Computed properties of CsKSnCl6 (P42/mmc)

This crystal was derived from Cs2SnCl6 (Fm-3m) by replacing 50% of the Cs by K in an ordered pattern, then rearranging the K and Cs atoms into a pattern of space group P42/mmc.

How was it computed?
PBEsol: plane-wave DFT (VASP), gave the structure
HSE06@PBE: hybrid DFT (GPAW), at the PBEsol geometry
MACE-MPA-0: machine-learned potential, relaxed for itself

Computing times, on virtual CPUs of a shared server
Method | k-points | One run
PBEsol (VASP) | 3×3×2 | not given
HSE06@PBE (GPAW) | 2×2×1 | 86 s on 4 CPUs
MACE-MPA-0 | n/a | under 1 s on 1 CPU
One run is the wall time to compute the 18-atom cell from scratch, at fixed geometry with those k-points, plus any analysis of its bands, orbitals and charges, which differs between methods.

Where are the atoms?
{"space_group": "P42/mmc (No. 131)", "abc_angstrom": [7.189, 7.189, 10.109], "angles": [90, 90, 90], "sites": [["Cl", "8q", 0.2444, 0.2629, 0], ["Cl", "4i", 0, 0.5, 0.2418], ["Sn", "2c", 0, 0.5, 0], ["K", "2f", 0.5, 0.5, 0.25], ["Cs", "2e", 0, 0, 0.25]]}

Sn has 6 Cl at 2.44 to 2.45 Å.

What does the calculation predict?
Method | Band gap (eV) | Formation energy (eV/atom) | Volume per atom (Å³) | Harmonic-mean electron mass (m_e)
PBEsol | 2.48 | −1.551 | 29.03 | 0.489
HSE06@PBE | 3.86 | n/a | n/a | n/a
MACE-MPA-0 | n/a | −1.621 | 32.13 | n/a

In PBEsol the gap is direct in this ordered cell; the valence edge is mainly Cl p; the conduction edge is mainly Sn s and Cl p.

What is known of its stability?
At 0 K, MACE-MPA-0 finds it unstable, with imaginary vibration at the zone centre (down to 27i cm⁻¹).